Crystal record: Hf2VMoSi4 (Pmmm)

Hf2VMoSi4 was derived from Hf2TiMoSi4 (Pmm2; itself made from TiSi by substitution) by replacing Ti by V.

We optimised the atoms and lattice with plane-wave PBE in VASP, keeping the symmetry.

Computing times, on virtual CPUs of a shared server
Method | k-points | One run
PBE (VASP) | 10×5×8 | 3.4 min on 4 CPUs
TPSS (VASP) | 10×5×8 | 26 min on 2 CPUs
One run is the wall time to compute the 8-atom cell from scratch, at fixed geometry with those k-points, plus any analysis of its bands, orbitals and charges, which differs between methods.

A machine-learned potential finds that this structure, once disturbed, distorts and gains at least 192 meV per atom. The density of states is a broadened average over interpolated bands, and can be 20% or more from the value at the Fermi level itself.

The crystal is orthorhombic (Pmmm). Its primitive cell in extended XYZ format, in Å:
8
Lattice="3.6593 0 0 0 7.4792 0 0 0 4.5646" pbc="T T T"
Si 0 5.77 2.514
Si 0 1.709 2.514
Si 1.83 1.766 0.232
Si 1.83 5.713 0.232
V 1.83 0 2.514
Mo 0 0 0.232
Hf 0 3.74 0.232
Hf 1.83 3.74 2.514

Method | Formation energy (eV/atom) | Volume per atom (Å³) | Density of states at E_F (states/eV per atom)
PBE | −0.254 | 15.62 | 0.81

It has no band gap in PBE. The machine-learned potential PET-OMAD-S has no result, as it relaxes the crystal to another structure.